Computed properties of LaNbSe4 (Cm)

This crystal was modelled from LaNbS4 (Cm; itself made from TaS2 by substitution) by replacing S by Se.

We optimised the atoms and lattice with plane-wave PBE in VASP, keeping the symmetry. For comparison we relaxed it with the machine-learned potential SevenNet-0.

Computing times, on virtual CPUs of a shared server
Method | k-points | One run
PBE (VASP) | 10×5×10 | 2.8 min on 4 CPUs
SevenNet-0 | n/a | under 1 s on 1 CPU
One run is the wall time to compute the 6-atom cell from scratch, at fixed geometry with those k-points, plus any analysis of its bands, orbitals and charges, which differs between methods.

Band gap (eV): PBE gives 0.15
Formation energy (eV/atom): PBE gives −1.008, SevenNet-0 gives −1.080
Volume per atom (Å³): PBE gives 28.70, SevenNet-0 gives 31.58

Local-orbital PBEsol in the program SIESTA disagrees on the volume per atom, giving 25.77 Å³.

At 0 K, SevenNet-0 finds almost no stiffness against one strain.

{"space_group": "Cm (No. 8)", "abc_angstrom": [13.214, 3.817, 6.945], "angles": [90, 100.6, 90], "sites": [["Se", "2a", 0.1143, 0, 0.6381], ["Se", "2a", 0.3825, 0, 0.7653], ["Se", "2a", 0.6292, 0, 0.252], ["Se", "2a", 0.8754, 0, 0.3314], ["Nb", "2a", 0.2612, 0, 0.437], ["La", "2a", 0.7364, 0, 0.9092]]}